NbV2Cr21 (C2/m)

NbV2Cr21 was modelled from VW7 (P4/mmm) by replacing W by Cr, then replacing 33.3% of the V by Nb in an ordered pattern.

Method
r2SCAN: meta-GGA DFT (our DFT code), gave the structure
HSE06: hybrid DFT (our DFT code), relaxed for itself
PBEsol: plane-wave DFT (our DFT code), relaxed for itself

Computing times, on virtual CPUs of a shared AMD EPYC server
Method | k-points | One run
r2SCAN (our DFT code) | 6×6×4 | 2.4 min on 2 CPUs
r2SCAN (VASP) | 6×6×4 | not given
PBEsol (our DFT code) | 6×6×4 | 2 min on 2 CPUs
r2SCAN (our DFT code, second run) | 6×6×4 | 1.9 min on 4 CPUs
HSEsol (our DFT code) | 6×6×4 | 1.9 min on 16 CPUs
HSE06 (our DFT code) | 6×6×4 | 85 s on 16 CPUs
One run is the wall time to compute the 24-atom cell from scratch, at fixed geometry with those k-points, plus any analysis of its bands, orbitals and charges, which differs between methods.

The properties listed below are for a state with no moment on Cr. HSE06 tends to make a metal's bands too wide and its moments too large, so a GGA is often nearer to measurement. The density of states is a broadened average over interpolated bands, and can be 20% or more from the value at the Fermi level itself. A review of the runs doubts the formation energy from r2SCAN (our DFT code), r2SCAN (our DFT code, second run) and HSE06 (our DFT code), as the reference from which the result counts may be unsound.

Structure
data_NbV2Cr21
_symmetry_space_group_name_H-M 'C2/m'
_symmetry_Int_Tables_number 12
_cell_length_a 12.804
_cell_length_b 5.724
_cell_length_c 8.102
_cell_angle_alpha 90
_cell_angle_beta 108.5
_cell_angle_gamma 90
loop_
_atom_site_label
_atom_site_fract_x
_atom_site_fract_y
_atom_site_fract_z
Nb1 0 0 0
V1 0.6661 0 0.3338
Cr1 0.1688 0 0.8313
Cr2 0 0.5 0.5
Cr3 0.1686 0 0.3376
Cr4 0 0.5 0
Cr5 0.3334 0 0.1677
Cr6 0 0 0.5
Cr7 0.1701 0.2534 0.0844
Cr8 0.1663 0.2499 0.5838
Cr9 0.0012 0.253 0.7447

Stability
At 0 K, PBEsol finds no imaginary vibration at the zone centre. In r2SCAN it is unstable against its elements.

Properties
Property | r2SCAN | HSE06 | PBEsol
Formation energy (eV/atom) | 0.228 | 0.900 | −0.001
Volume per atom (Å³) | 11.73 | 11.51 | 11.54
Bulk modulus (GPa) | n/a | n/a | 267
Density of states within 0.4 eV of E_F (states/eV per atom) | 0.58 | 0.41 | 0.66
Shear modulus (GPa) | n/a | n/a | 119

It has no band gap in r2SCAN, and the states at the Fermi level are mainly Cr d. It has none in HSEsol or HSE06 either.